YSb3Te6 (R3m)

This crystal was derived from BiSb3Te6 (R3m; itself made from Sb2Te3 by substitution) by replacing Bi by Y.

PBE+D3(BJ): plane-wave DFT (VASP), gave the structure
r2SCAN+rVV10: meta-GGA DFT (VASP), at the PBE+D3(BJ) geometry

Computing times, on virtual CPUs of a shared server
Method | k-points | One run
PBE+D3(BJ) (VASP) | 8×8×2 | 4 min on 2 CPUs
r2SCAN+rVV10 (VASP) | 8×8×2 | 17 min on 4 CPUs
One run is the wall time to compute the 10-atom cell from scratch, at fixed geometry with those k-points, plus any analysis of its bands, orbitals and charges, which differs between methods.

Spin-orbit coupling is left out of the properties listed below, though the crystal holds Te. In r2SCAN+rVV10, the conduction edge lies off the points of symmetry and was only roughly located, which at times puts the electron mass 10% or more off.

Property | PBE+D3(BJ) | r2SCAN+rVV10
Band gap (eV) | 0.31 | 0.35
Formation energy (eV/atom) | −0.432 | n/a
Volume per atom (Å³) | 31.81 | n/a
Harmonic-mean electron mass (m_e) | n/a | 0.312
Harmonic-mean hole mass (m_e) | 0.16 | 0.09

In PBE+D3(BJ) the gap is nearly direct; the conduction edge is mainly Sb p and Te p.

The crystal is trigonal (R3m). Its primitive cell in POSCAR format:
YSb3Te6
1.0
-2.1359 3.6994 0
-4.2717 0 -0.0001
2.1364 1.2334 20.1296
Sb Te Y
3 6 1
Direct
0.299 0.402 0.1031
0.1996 0.6009 0.4013
0.8013 0.3974 0.5961
0.3934 0.2132 0.8199
0.1067 0.7865 0.6798
0.0001 0.9998 0.9996
0.895 0.21 0.315
0.6046 0.7908 0.1861
0.5013 0.9974 0.496
0.699 0.6021 0.9032

Y has 6 Te at 2.98 to 3.14 Å; Sb has 6 Te at 2.98 to 3.23 Å.